Relaxed structures: ScTlSe2

In ScTlSe2, every Sc atom was replaced by Y, La or Lu. Each began in the structure of ScTlSe2, and the atoms and the lattice relaxed within its symmetry.

ScTlSe2 (R-3m), relaxed in LDA (GPAW):
{"group": "R-3m", "cell": {"a": 3.848, "c": 22.427}, "sites": [["Sc", "3a", 0, 0, 0], ["Se", "6c", 0, 0, 0.2667], ["Tl", "3b", 0, 0, 0.5]]}

LaTlSe2 (R-3m), relaxed in LDA (GPAW):
{"group": "R-3m", "cell": {"a": 4.308, "c": 22.167}, "sites": [["La", "3a", 0, 0, 0], ["Se", "6c", 0, 0, 0.2604], ["Tl", "3b", 0, 0, 0.5]]}

YTlSe2 (R-3m), held on the lattice of ScTlSe2, relaxed in r2SCAN (VASP):
{"group": "R-3m", "cell": {"a": 3.963, "c": 23.128}, "sites": [["Se", "6c", 0, 0, 0.2627], ["Tl", "3b", 0, 0, 0.5], ["Y", "3a", 0, 0, 0]]}

YTlSe2 (R-3m), held on the lattice of ScTlSe2, relaxed in PBEsol (VASP):
{"group": "R-3m", "cell": {"a": 3.901, "c": 22.755}, "sites": [["Se", "6c", 0, 0, 0.2613], ["Tl", "3b", 0, 0, 0.5], ["Y", "3a", 0, 0, 0]]}

YTlSe2 (R-3m), held on the lattice of ScTlSe2, relaxed in LDA (GPAW):
{"group": "R-3m", "cell": {"a": 3.848, "c": 22.427}, "sites": [["Se", "6c", 0, 0, 0.2605], ["Tl", "3b", 0, 0, 0.5], ["Y", "3a", 0, 0, 0]]}
